Relaxed structures: YTaO4

In YTaO4, every O atom was replaced by S or Se. Each began in the structure of YTaO4, and the atoms and the lattice relaxed within its symmetry.

YTaSe4 (P-4m2), unstable to distortion according to a learned potential, relaxed in PBEsol (VASP):
{"group": "P-4m2", "cell": {"a": 4.549, "c": 6.853}, "sites": [["Se", "2g", 0, 0.5, 0.1807], ["Se", "2g", 0, 0.5, 0.7314], ["Ta", "1a", 0, 0, 0], ["Y", "1c", 0.5, 0.5, 0.5]]}
